Relaxed structures: In3GaN2As2

In In3GaN2As2, every Ga atom was replaced by B or Al. Each began in the structure of In3GaN2As2, and the atoms and the lattice relaxed within its symmetry.

In3GaN2As2 (Cm), relaxed in PBEsol (Quantum ESPRESSO):
{"group": "Cm", "cell": {"a": 12.341, "b": 3.824, "c": 6.74, "beta": 99.01}, "sites": [["As", "2a", 0.2511, 0.5, 0.2645], ["As", "2a", 0.4869, 0.5, 0.9733], ["Ga", "2a", 0.4173, 0, 0.7649], ["In", "2a", 0.1791, 0.5, 0.6038], ["In", "2a", 0.1998, 0, 0.018], ["In", "2a", 0.461, 0.5, 0.3621], ["N", "2a", 0.0002, 0.5, 0.5337], ["N", "2a", 0.2547, 0, 0.7299]]}

In3BN2As2 (Cm), unstable to distortion according to a learned potential, relaxed in r2SCAN (VASP):
{"group": "Cm", "cell": {"a": 11.478, "b": 3.734, "c": 6.69, "beta": 94.71}, "sites": [["As", "2a", 0.2408, 0.5, 0.2649], ["As", "2a", 0.4762, 0.5, 0.9363], ["B", "2a", 0.415, 0, 0.7453], ["In", "2a", 0.1837, 0.5, 0.6243], ["In", "2a", 0.1999, 0, 0.0164], ["In", "2a", 0.4623, 0.5, 0.3607], ["N", "2a", 0.282, 0, 0.7334], ["N", "2a", 0.4902, 0, 0.5686]]}

In3BN2As2 (Cm), unstable to distortion according to a learned potential, relaxed in PBEsol (Quantum ESPRESSO):
{"group": "Cm", "cell": {"a": 11.36, "b": 3.673, "c": 6.746, "beta": 94.44}, "sites": [["As", "2a", 0.2409, 0.5, 0.2665], ["As", "2a", 0.4734, 0.5, 0.9346], ["B", "2a", 0.4152, 0, 0.7454], ["In", "2a", 0.1833, 0.5, 0.625], ["In", "2a", 0.1992, 0, 0.0135], ["In", "2a", 0.4662, 0.5, 0.3617], ["N", "2a", 0.2812, 0, 0.733], ["N", "2a", 0.4905, 0, 0.5704]]}

In3AlN2As2 (Cm), relaxed in r2SCAN (VASP):
{"group": "Cm", "cell": {"a": 12.27, "b": 3.852, "c": 6.722, "beta": 98.71}, "sites": [["Al", "2a", 0.4164, 0, 0.7606], ["As", "2a", 0.2501, 0.5, 0.2641], ["As", "2a", 0.4859, 0.5, 0.9696], ["In", "2a", 0.1796, 0.5, 0.6054], ["In", "2a", 0.1997, 0, 0.0197], ["In", "2a", 0.4607, 0.5, 0.36], ["N", "2a", 0.2592, 0, 0.7311], ["N", "2a", 0.4984, 0, 0.5395]]}

In3AlN2As2 (Cm), relaxed in PBEsol (Quantum ESPRESSO):
{"group": "Cm", "cell": {"a": 12.23, "b": 3.827, "c": 6.717, "beta": 98.69}, "sites": [["Al", "2a", 0.4161, 0, 0.7598], ["As", "2a", 0.2504, 0.5, 0.2642], ["As", "2a", 0.4857, 0.5, 0.9722], ["In", "2a", 0.1792, 0.5, 0.6057], ["In", "2a", 0.2, 0, 0.0176], ["In", "2a", 0.4616, 0.5, 0.3621], ["N", "2a", 0.2581, 0, 0.7294], ["N", "2a", 0.4989, 0, 0.5389]]}
